Relaxed structures: Sn2Ge3Se2Te3

Films of Sn2Ge3Se2Te3 with (11-20) faces were cut to different thicknesses. Each has the bulk's composition, and bare surfaces. Indices refer to the conventional cell of the ordered crystal (R3m). The in-plane lattice was held at the bulk's, and all atoms relaxed.

Sn2Ge3Se2Te3 (R3m), relaxed in HSE06:
{"group": "R3m", "cell": {"a": 4.19, "c": 54.773}, "sites": [["Ge", "3a", 0, 0, 0.2035], ["Ge", "3a", 0, 0, 0.5952], ["Ge", "3a", 0, 0, 0.9947], ["Se", "3a", 0, 0, 0.6979], ["Se", "3a", 0, 0, 0.9062], ["Sn", "3a", 0, 0, 0.391], ["Sn", "3a", 0, 0, 0.7992], ["Te", "3a", 0, 0, 0.1011], ["Te", "3a", 0, 0, 0.3012], ["Te", "3a", 0, 0, 0.5099]]}

The (11-20) surface of Sn2Ge3Se2Te3 (R3m), 4.2 Å film, relaxed in HSE06:
20
Lattice="18.4137 0.1053 0 -0.9947 7.1895 0 0 0 15.0859" pbc="T T F"
Sn 14.975 0.678 6.543
Te 8.81 0.101 6.615
Te 1.584 1.535 6.602
Te 12.474 3.001 6.6
Ge -0.301 3.56 6.629
Sn 10.338 5.028 6.621
Ge 6.9 2.103 6.682
Se 4.72 4.483 6.847
Ge 2.956 6.347 6.754
Se 15.929 5.99 6.956
Se 16.427 2.395 8.13
Se 5.217 0.889 8.239
Ge 3.453 2.752 8.332
Ge 6.403 5.698 8.404
Sn 10.836 1.433 8.465
Te 8.312 3.695 8.471
Sn 14.478 4.273 8.543
Te 1.087 5.13 8.484
Te 11.977 6.595 8.486
Ge -0.799 7.155 8.457

The (11-20) surface of Sn2Ge3Se2Te3 (R3m), 4.2 Å film, relaxed in PBEsol:
20
Lattice="17.5719 -0.0004 0 -0.9903 7.1578 0 0 0 15.0859" pbc="T T F"
Te 8.43 0.057 6.437
Te 1.585 1.459 6.444
Te 11.951 2.909 6.518
Sn 14.252 0.626 6.579
Se 4.518 4.365 6.619
Sn 9.753 4.982 6.716
Ge 6.482 2.109 6.847
Ge -0.327 3.553 6.755
Se 15.236 5.774 6.8
Ge 2.737 6.375 6.87
Ge 3.233 2.796 8.216
Ge 5.987 5.688 8.239
Se 15.731 2.195 8.286
Ge -0.822 7.132 8.331
Sn 10.248 1.403 8.37
Se 5.013 0.787 8.467
Sn 13.757 4.205 8.507
Te 7.935 3.635 8.649
Te 1.09 5.038 8.642
Te 11.455 6.488 8.568

The (11-20) surface of Sn2Ge3Se2Te3 (R3m), 4.2 Å film, relaxed in r2SCAN:
20
Lattice="18.6271 0.1322 0 -0.9958 7.1972 0 0 0 15.0859" pbc="T T F"
Sn 15.155 0.686 6.536
Te 8.906 0.12 6.635
Te 1.587 1.548 6.621
Te 12.612 3.018 6.607
Ge -0.291 3.562 6.611
Sn 10.478 5.048 6.608
Ge 7.007 2.111 6.66
Ge 3.011 6.343 6.744
Se 4.773 4.512 6.891
Se 16.104 6.034 6.995
Se 16.602 2.436 8.09
Se 5.27 0.914 8.195
Ge 3.509 2.745 8.342
Ge 6.509 5.71 8.425
Sn 10.976 1.449 8.478
Te 8.408 3.718 8.451
Sn 14.657 4.285 8.549
Te 1.089 5.146 8.465
Te 12.114 6.616 8.479
Ge -0.789 7.16 8.475

The (11-20) surface of Sn2Ge3Se2Te3 (R3m), 6.3 Å film, relaxed in HSE06:
30
Lattice="18.4137 0.1053 0 -0.9947 7.1895 0 0 0 17.1719" pbc="T T F"
Te 12.258 2.98 6.408
Te 8.653 0.139 6.488
Sn 15.222 0.724 6.504
Te 1.554 1.501 6.559
Sn 10.543 5.097 6.557
Ge -0.228 3.296 6.698
Se 4.602 4.476 6.738
Se 15.843 5.954 6.685
Ge 6.958 1.991 6.838
Ge 3.089 6.227 6.75
Ge 18.391 0.118 8.586
Se 5.302 0.753 8.586
Sn 10.689 1.607 8.586
Se 16.526 2.273 8.586
Ge 3.191 3.01 8.586
Te 8.546 3.841 8.586
Sn 14.323 4.487 8.586
Te 1.114 5.046 8.586
Ge 6.279 5.894 8.586
Te 12.219 6.786 8.586
Ge 6.958 1.991 10.334
Se 4.602 4.476 10.434
Ge 3.089 6.227 10.421
Ge -0.228 3.296 10.474
Se 15.843 5.954 10.487
Te 1.554 1.501 10.613
Sn 10.543 5.097 10.615
Te 8.653 0.139 10.684
Sn 15.222 0.724 10.668
Te 12.258 2.98 10.764

The (11-20) surface of Sn2Ge3Se2Te3 (R3m), 6.3 Å film, relaxed in PBEsol:
30
Lattice="17.5719 -0.0004 0 -0.9903 7.1578 0 0 0 17.1719" pbc="T T F"
Te 11.764 2.927 6.409
Te 8.325 0.152 6.489
Sn 14.502 0.632 6.453
Sn 10.015 5.056 6.529
Te 1.529 1.482 6.566
Ge -0.316 3.255 6.677
Se 4.461 4.463 6.748
Se 15.14 5.819 6.682
Ge 2.855 6.176 6.761
Ge 6.583 1.987 6.867
Se 4.965 0.698 8.586
Sn 10.196 1.523 8.586
Se 15.694 2.137 8.586
Ge 3.051 2.89 8.586
Te 8.111 3.793 8.586
Sn 13.611 4.31 8.586
Te 0.975 4.949 8.586
Ge 5.952 5.797 8.586
Te 11.6 6.677 8.586
Ge 16.562 7.109 8.586
Ge 6.583 1.987 10.305
Se 4.461 4.463 10.424
Ge 2.855 6.176 10.411
Ge -0.316 3.255 10.495
Se 15.14 5.819 10.49
Te 1.529 1.482 10.606
Sn 10.015 5.056 10.643
Te 8.325 0.152 10.683
Sn 14.502 0.632 10.719
Te 11.764 2.927 10.763

The (11-20) surface of Sn2Ge3Se2Te3 (R3m), 6.3 Å film, relaxed in r2SCAN:
30
Lattice="18.6271 0.1322 0 -0.9958 7.1972 0 0 0 17.1719" pbc="T T F"
Te 12.365 2.994 6.397
Te 8.715 0.142 6.486
Sn 15.415 0.765 6.513
Te 1.553 1.495 6.551
Sn 10.677 5.136 6.57
Ge -0.218 3.303 6.695
Se 4.629 4.471 6.735
Se 16.025 5.987 6.683
Ge 7.032 2.005 6.847
Ge 3.131 6.233 6.756
Ge 0.023 0.007 8.586
Se 5.37 0.766 8.586
Sn 10.836 1.621 8.586
Se 16.745 2.323 8.586
Ge 3.259 3.01 8.586
Te 8.665 3.858 8.586
Sn 14.543 4.528 8.586
Te 1.148 5.054 8.586
Ge 6.39 5.896 8.586
Te 12.398 6.823 8.586
Ge 7.032 2.005 10.325
Se 4.629 4.471 10.436
Ge 3.131 6.233 10.416
Ge -0.218 3.303 10.477
Se 16.025 5.987 10.489
Te 1.553 1.495 10.621
Sn 10.677 5.136 10.602
Te 8.715 0.142 10.686
Sn 15.415 0.765 10.659
Te 12.365 2.994 10.775

The (11-20) surface of Sn2Ge3Se2Te3 (R3m), 8.3 Å film, relaxed in HSE06:
40
Lattice="18.4137 0.1053 0 -0.9947 7.1895 0 0 0 19.2578" pbc="T T F"
Te 12.475 3.03 6.31
Te 8.737 0.08 6.424
Sn 15.061 0.735 6.535
Te 1.607 1.517 6.483
Sn 10.363 5.029 6.464
Ge 6.873 2.051 6.691
Ge -0.312 3.467 6.705
Se 4.708 4.456 6.731
Se 15.93 5.978 6.655
Ge 3.023 6.326 6.746
Sn 10.816 1.509 8.242
Se 5.222 0.85 8.328
Se 16.433 2.361 8.323
Ge 3.404 2.764 8.259
Sn 14.423 4.36 8.304
Ge 6.397 5.733 8.294
Ge -0.831 7.144 8.293
Te 8.373 3.734 8.402
Te 11.964 6.608 8.398
Te 1.11 5.109 8.477
Te 1.608 1.515 10.781
Te 8.87 0.139 10.856
Te 12.461 3.013 10.86
Se 4.724 4.445 10.93
Se 15.936 5.955 10.935
Sn 14.921 0.765 10.953
Ge 6.894 2.138 10.964
Ge -0.333 3.549 10.965
Sn 10.318 5.104 11.015
Ge 2.907 6.358 10.998
Se 5.205 0.862 12.527
Ge 3.521 2.731 12.512
Se 16.427 2.383 12.603
Ge 6.376 5.646 12.567
Ge -0.809 7.062 12.553
Sn 14.564 4.329 12.723
Sn 10.86 1.435 12.794
Te 8.24 3.675 12.834
Te 1.11 5.111 12.775
Te 11.977 6.624 12.948

The (11-20) surface of Sn2Ge3Se2Te3 (R3m), 8.3 Å film, relaxed in PBEsol:
40
Lattice="17.5719 -0.0004 0 -0.9903 7.1578 0 0 0 19.2578" pbc="T T F"
Te 11.939 2.939 6.242
Te 8.342 0.039 6.365
Te 1.573 1.473 6.453
Sn 14.353 0.678 6.635
Sn 9.813 4.97 6.555
Se 15.231 5.809 6.569
Se 4.5 4.39 6.658
Ge -0.356 3.432 6.841
Ge 6.478 2.029 6.861
Ge 2.833 6.346 6.875
Sn 10.267 1.456 8.195
Ge 3.2 2.8 8.279
Sn 13.719 4.265 8.292
Ge 6.002 5.701 8.292
Ge -0.882 7.106 8.273
Se 15.713 2.177 8.544
Te 11.426 6.487 8.528
Se 5.017 0.772 8.584
Te 7.997 3.667 8.565
Te 1.08 5.04 8.618
Te 1.575 1.461 10.64
Te 8.492 0.089 10.693
Te 11.921 2.908 10.73
Se 4.522 4.35 10.674
Se 15.218 5.756 10.714
Sn 14.214 0.686 10.966
Ge 6.497 2.122 10.966
Ge -0.387 3.527 10.984
Ge 2.705 6.379 10.979
Sn 9.771 5.035 11.062
Ge 3.328 2.767 12.383
Ge 5.983 5.607 12.397
Ge -0.851 7.011 12.416
Se 4.995 0.811 12.6
Sn 13.858 4.257 12.622
Sn 10.308 1.391 12.702
Se 15.726 2.23 12.689
Te 1.078 5.052 12.804
Te 7.847 3.618 12.893
Te 11.444 6.517 13.016

The (11-20) surface of Sn2Ge3Se2Te3 (R3m), 8.3 Å film, relaxed in r2SCAN:
40
Lattice="18.6271 0.1322 0 -0.9958 7.1972 0 0 0 19.2578" pbc="T T F"
Te 12.607 3.053 6.323
Te 8.826 0.093 6.439
Sn 15.243 0.755 6.531
Te 1.611 1.531 6.488
Sn 10.501 5.052 6.451
Ge 6.966 2.057 6.67
Ge -0.305 3.464 6.693
Se 16.102 6.025 6.687
Ge 3.078 6.326 6.737
Se 4.753 4.477 6.765
Se 5.275 0.864 8.295
Sn 10.962 1.528 8.255
Se 16.61 2.399 8.306
Ge 3.459 2.757 8.26
Sn 14.611 4.389 8.319
Ge 6.507 5.744 8.304
Ge -0.805 7.154 8.303
Te 8.469 3.745 8.379
Te 12.1 6.634 8.39
Te 1.116 5.116 8.459
Te 1.614 1.517 10.799
Te 8.967 0.146 10.879
Sn 15.109 0.79 10.939
Te 12.598 3.036 10.867
Ge 7.005 2.145 10.954
Ge -0.307 3.556 10.955
Se 4.777 4.462 10.963
Sn 10.464 5.127 11.003
Se 16.113 5.997 10.952
Ge 2.961 6.356 10.998
Se 5.251 0.879 12.493
Ge 3.576 2.727 12.521
Se 16.6 2.426 12.571
Ge 6.468 5.656 12.588
Ge -0.803 7.062 12.564
Sn 14.745 4.354 12.727
Sn 10.999 1.453 12.807
Te 8.329 3.691 12.818
Te 1.113 5.13 12.77
Te 12.109 6.652 12.935
